Relaxed structures: Ta4CoSi

A uniaxial stress strained Ta4CoSi along [110]. Positive strain is tensile. Indices refer to the conventional cell of the ordered crystal (I422). The atoms and the rest of the lattice relaxed, so that the only stress is the imposed one.

Ta4CoSi (I422), relaxed in LDA (VASP):
{"group": "I422", "cell": {"a": 6.09, "c": 4.918}, "sites": [["Co", "2a", 0, 0, 0], ["Si", "2b", 0, 0, 0.5], ["Ta", "8j", 0.1597, 0.3403, 0.75]]}

Ta4CoSi (I422), relaxed in SG4 (VASP):
{"group": "I422", "cell": {"a": 6.131, "c": 4.952}, "sites": [["Co", "2a", 0, 0, 0], ["Si", "2b", 0, 0, 0.5], ["Ta", "8j", 0.1601, 0.3399, 0.75]]}

Ta4CoSi (I422), relaxed in r2SCAN+rVV10 (our DFT code):
{"group": "I422", "cell": {"a": 6.14, "c": 4.961}, "sites": [["Co", "2a", 0, 0, 0], ["Si", "2b", 0, 0, 0.5], ["Ta", "8j", 0.1603, 0.3397, 0.75]]}

Ta4CoSi (I422), relaxed in HSE06 (our DFT code):
{"group": "I422", "cell": {"a": 6.149, "c": 4.966}, "sites": [["Co", "2a", 0, 0, 0], ["Si", "2b", 0, 0, 0.5], ["Ta", "8j", 0.1605, 0.3395, 0.75]]}

Ta4CoSi (I422), relaxed in HSE03+SOC (our DFT code):
{"group": "I422", "cell": {"a": 6.153, "c": 4.966}, "sites": [["Co", "2a", 0, 0, 0], ["Si", "2b", 0, 0, 0.5], ["Ta", "8j", 0.1606, 0.3394, 0.75]]}

Ta4CoSi (I422), -1.6% uniaxial strain along [110], relaxed in r2SCAN (our DFT code):
{"group": "F222", "cell": {"a": 4.997, "b": 8.564, "c": 8.742}, "sites": [["Co", "4a", 0, 0, 0], ["Si", "4b", 0, 0, 0.5], ["Ta", "8h", 0.25, 0.25, 0.5901], ["Ta", "8i", 0.25, 0.0888, 0.25]]}

Ta4CoSi (I422), -1.6% uniaxial strain along [110], relaxed in PBEsol (our DFT code):
{"group": "F222", "cell": {"a": 4.974, "b": 8.523, "c": 8.699}, "sites": [["Co", "4a", 0, 0, 0], ["Si", "4b", 0, 0, 0.5], ["Ta", "8h", 0.25, 0.25, 0.5905], ["Ta", "8i", 0.25, 0.0892, 0.25]]}

Ta4CoSi (I422), -1.6% uniaxial strain along [110], relaxed in SG4 (VASP):
{"group": "F222", "cell": {"a": 4.977, "b": 8.532, "c": 8.708}, "sites": [["Co", "4a", 0, 0, 0], ["Si", "4b", 0, 0, 0.5], ["Ta", "8h", 0.25, 0.25, 0.5904], ["Ta", "8i", 0.25, 0.0891, 0.25]]}

Ta4CoSi (I422), -1.6% uniaxial strain along [110], relaxed in r2SCAN+rVV10 (our DFT code):
{"group": "F222", "cell": {"a": 4.984, "b": 8.544, "c": 8.72}, "sites": [["Co", "4a", 0, 0, 0], ["Si", "4b", 0, 0, 0.5], ["Ta", "8h", 0.25, 0.25, 0.5902], ["Ta", "8i", 0.25, 0.0889, 0.25]]}

Ta4CoSi (I422), -1.6% uniaxial strain along [110], relaxed in HSE06 (our DFT code):
{"group": "F222", "cell": {"a": 4.99, "b": 8.557, "c": 8.733}, "sites": [["Co", "4a", 0, 0, 0], ["Si", "4b", 0, 0, 0.5], ["Ta", "8h", 0.25, 0.25, 0.59], ["Ta", "8i", 0.25, 0.0887, 0.25]]}

Ta4CoSi (I422), -1.6% uniaxial strain along [110], relaxed in HSE03+SOC (our DFT code):
{"group": "F222", "cell": {"a": 4.991, "b": 8.562, "c": 8.738}, "sites": [["Co", "4a", 0, 0, 0], ["Si", "4b", 0, 0, 0.5], ["Ta", "8h", 0.25, 0.25, 0.5899], ["Ta", "8i", 0.25, 0.0886, 0.25]]}

Ta4CoSi (I422), -0.8% uniaxial strain along [110], relaxed in r2SCAN (our DFT code):
{"group": "F222", "cell": {"a": 4.985, "b": 8.634, "c": 8.722}, "sites": [["Co", "4a", 0, 0, 0], ["Si", "4b", 0, 0, 0.5], ["Ta", "8h", 0.25, 0.25, 0.5898], ["Ta", "8i", 0.25, 0.0892, 0.25]]}

Ta4CoSi (I422), -0.8% uniaxial strain along [110], relaxed in PBEsol (our DFT code):
{"group": "F222", "cell": {"a": 4.961, "b": 8.592, "c": 8.68}, "sites": [["Co", "4a", 0, 0, 0], ["Si", "4b", 0, 0, 0.5], ["Ta", "8h", 0.25, 0.25, 0.5902], ["Ta", "8i", 0.25, 0.0896, 0.25]]}

Ta4CoSi (I422), -0.8% uniaxial strain along [110], relaxed in SG4 (VASP):
{"group": "F222", "cell": {"a": 4.965, "b": 8.602, "c": 8.689}, "sites": [["Co", "4a", 0, 0, 0], ["Si", "4b", 0, 0, 0.5], ["Ta", "8h", 0.25, 0.25, 0.5901], ["Ta", "8i", 0.25, 0.0895, 0.25]]}

Ta4CoSi (I422), -0.8% uniaxial strain along [110], relaxed in r2SCAN+rVV10 (our DFT code):
{"group": "F222", "cell": {"a": 4.972, "b": 8.613, "c": 8.701}, "sites": [["Co", "4a", 0, 0, 0], ["Si", "4b", 0, 0, 0.5], ["Ta", "8h", 0.25, 0.25, 0.5899], ["Ta", "8i", 0.25, 0.0893, 0.25]]}

Ta4CoSi (I422), -0.8% uniaxial strain along [110], relaxed in HSE06 (our DFT code):
{"group": "F222", "cell": {"a": 4.978, "b": 8.627, "c": 8.714}, "sites": [["Co", "4a", 0, 0, 0], ["Si", "4b", 0, 0, 0.5], ["Ta", "8h", 0.25, 0.25, 0.5897], ["Ta", "8i", 0.25, 0.0891, 0.25]]}

Ta4CoSi (I422), -0.8% uniaxial strain along [110], relaxed in HSE03+SOC (our DFT code):
{"group": "F222", "cell": {"a": 4.978, "b": 8.632, "c": 8.719}, "sites": [["Co", "4a", 0, 0, 0], ["Si", "4b", 0, 0, 0.5], ["Ta", "8h", 0.25, 0.25, 0.5896], ["Ta", "8i", 0.25, 0.089, 0.25]]}

Ta4CoSi (I422), +0.8% uniaxial strain along [110], relaxed in r2SCAN (our DFT code):
{"group": "F222", "cell": {"a": 4.962, "b": 8.686, "c": 8.773}, "sites": [["Co", "4a", 0, 0, 0], ["Si", "4b", 0, 0, 0.5], ["Ta", "8h", 0.25, 0.25, 0.5899], ["Ta", "8i", 0.25, 0.0893, 0.25]]}

Ta4CoSi (I422), +0.8% uniaxial strain along [110], relaxed in PBEsol (our DFT code):
{"group": "F222", "cell": {"a": 4.935, "b": 8.645, "c": 8.731}, "sites": [["Co", "4a", 0, 0, 0], ["Si", "4b", 0, 0, 0.5], ["Ta", "8h", 0.25, 0.25, 0.5904], ["Ta", "8i", 0.25, 0.0897, 0.25]]}

Ta4CoSi (I422), +0.8% uniaxial strain along [110], relaxed in SG4 (VASP):
{"group": "F222", "cell": {"a": 4.939, "b": 8.654, "c": 8.74}, "sites": [["Co", "4a", 0, 0, 0], ["Si", "4b", 0, 0, 0.5], ["Ta", "8h", 0.25, 0.25, 0.5903], ["Ta", "8i", 0.25, 0.0896, 0.25]]}

Ta4CoSi (I422), +0.8% uniaxial strain along [110], relaxed in r2SCAN+rVV10 (our DFT code):
{"group": "F222", "cell": {"a": 4.949, "b": 8.665, "c": 8.752}, "sites": [["Co", "4a", 0, 0, 0], ["Si", "4b", 0, 0, 0.5], ["Ta", "8h", 0.25, 0.25, 0.59], ["Ta", "8i", 0.25, 0.0894, 0.25]]}

Ta4CoSi (I422), +0.8% uniaxial strain along [110], relaxed in HSE06 (our DFT code):
{"group": "F222", "cell": {"a": 4.955, "b": 8.679, "c": 8.766}, "sites": [["Co", "4a", 0, 0, 0], ["Si", "4b", 0, 0, 0.5], ["Ta", "8h", 0.25, 0.25, 0.5899], ["Ta", "8i", 0.25, 0.0893, 0.25]]}

Ta4CoSi (I422), +0.8% uniaxial strain along [110], relaxed in HSE03+SOC (our DFT code):
{"group": "F222", "cell": {"a": 4.955, "b": 8.684, "c": 8.771}, "sites": [["Co", "4a", 0, 0, 0], ["Si", "4b", 0, 0, 0.5], ["Ta", "8h", 0.25, 0.25, 0.5898], ["Ta", "8i", 0.25, 0.0892, 0.25]]}

Ta4CoSi (I422), +1.6% uniaxial strain along [110], relaxed in r2SCAN (our DFT code):
{"group": "F222", "cell": {"a": 4.95, "b": 8.67, "c": 8.843}, "sites": [["Co", "4a", 0, 0, 0], ["Si", "4b", 0, 0, 0.5], ["Ta", "8h", 0.25, 0.25, 0.5903], ["Ta", "8i", 0.25, 0.0891, 0.25]]}

Ta4CoSi (I422), +1.6% uniaxial strain along [110], relaxed in PBEsol (our DFT code):
{"group": "F222", "cell": {"a": 4.923, "b": 8.629, "c": 8.8}, "sites": [["Co", "4a", 0, 0, 0], ["Si", "4b", 0, 0, 0.5], ["Ta", "8h", 0.25, 0.25, 0.5907], ["Ta", "8i", 0.25, 0.0895, 0.25]]}

Ta4CoSi (I422), +1.6% uniaxial strain along [110], relaxed in LDA (VASP):
{"group": "F222", "cell": {"a": 4.891, "b": 8.581, "c": 8.75}, "sites": [["Co", "4a", 0, 0, 0], ["Si", "4b", 0, 0, 0.5], ["Ta", "8h", 0.25, 0.25, 0.591], ["Ta", "8i", 0.25, 0.0898, 0.25]]}

Ta4CoSi (I422), +1.6% uniaxial strain along [110], relaxed in SG4 (VASP):
{"group": "F222", "cell": {"a": 4.927, "b": 8.639, "c": 8.81}, "sites": [["Co", "4a", 0, 0, 0], ["Si", "4b", 0, 0, 0.5], ["Ta", "8h", 0.25, 0.25, 0.5907], ["Ta", "8i", 0.25, 0.0894, 0.25]]}

Ta4CoSi (I422), +1.6% uniaxial strain along [110], relaxed in r2SCAN+rVV10 (our DFT code):
{"group": "F222", "cell": {"a": 4.937, "b": 8.649, "c": 8.822}, "sites": [["Co", "4a", 0, 0, 0], ["Si", "4b", 0, 0, 0.5], ["Ta", "8h", 0.25, 0.25, 0.5904], ["Ta", "8i", 0.25, 0.0892, 0.25]]}

Ta4CoSi (I422), +1.6% uniaxial strain along [110], relaxed in HSE06 (our DFT code):
{"group": "F222", "cell": {"a": 4.944, "b": 8.661, "c": 8.835}, "sites": [["Co", "4a", 0, 0, 0], ["Si", "4b", 0, 0, 0.5], ["Ta", "8h", 0.25, 0.25, 0.5903], ["Ta", "8i", 0.25, 0.0891, 0.25]]}

Ta4CoSi (I422), +1.6% uniaxial strain along [110], relaxed in HSE03+SOC (our DFT code):
{"group": "F222", "cell": {"a": 4.943, "b": 8.668, "c": 8.841}, "sites": [["Co", "4a", 0, 0, 0], ["Si", "4b", 0, 0, 0.5], ["Ta", "8h", 0.25, 0.25, 0.5902], ["Ta", "8i", 0.25, 0.089, 0.25]]}

Ta4CoSi (I422), +1.6% uniaxial strain along [110], other dimensions held, relaxed in r2SCAN (our DFT code):
{"group": "F222", "cell": {"a": 4.973, "b": 8.704, "c": 8.843}, "sites": [["Co", "4a", 0, 0, 0], ["Si", "4b", 0, 0, 0.5], ["Ta", "8h", 0.25, 0.25, 0.59], ["Ta", "8i", 0.25, 0.0891, 0.25]]}

Ta4CoSi (I422), +1.6% uniaxial strain along [110], other dimensions held, relaxed in PBEsol (our DFT code):
{"group": "F222", "cell": {"a": 4.948, "b": 8.662, "c": 8.8}, "sites": [["Co", "4a", 0, 0, 0], ["Si", "4b", 0, 0, 0.5], ["Ta", "8h", 0.25, 0.25, 0.5905], ["Ta", "8i", 0.25, 0.0895, 0.25]]}

Ta4CoSi (I422), +1.6% uniaxial strain along [110], other dimensions held, relaxed in SG4 (VASP):
{"group": "F222", "cell": {"a": 4.952, "b": 8.671, "c": 8.81}, "sites": [["Co", "4a", 0, 0, 0], ["Si", "4b", 0, 0, 0.5], ["Ta", "8h", 0.25, 0.25, 0.5904], ["Ta", "8i", 0.25, 0.0894, 0.25]]}

Ta4CoSi (I422), +1.6% uniaxial strain along [110], other dimensions held, relaxed in r2SCAN+rVV10 (our DFT code):
{"group": "F222", "cell": {"a": 4.961, "b": 8.683, "c": 8.822}, "sites": [["Co", "4a", 0, 0, 0], ["Si", "4b", 0, 0, 0.5], ["Ta", "8h", 0.25, 0.25, 0.5901], ["Ta", "8i", 0.25, 0.0892, 0.25]]}

Ta4CoSi (I422), +1.6% uniaxial strain along [110], other dimensions held, relaxed in HSE06 (our DFT code):
{"group": "F222", "cell": {"a": 4.966, "b": 8.696, "c": 8.835}, "sites": [["Co", "4a", 0, 0, 0], ["Si", "4b", 0, 0, 0.5], ["Ta", "8h", 0.25, 0.25, 0.59], ["Ta", "8i", 0.25, 0.0891, 0.25]]}

Ta4CoSi (I422), +1.6% uniaxial strain along [110], other dimensions held, relaxed in HSE03+SOC (our DFT code):
{"group": "F222", "cell": {"a": 4.966, "b": 8.701, "c": 8.841}, "sites": [["Co", "4a", 0, 0, 0], ["Si", "4b", 0, 0, 0.5], ["Ta", "8h", 0.25, 0.25, 0.5899], ["Ta", "8i", 0.25, 0.0889, 0.25]]}
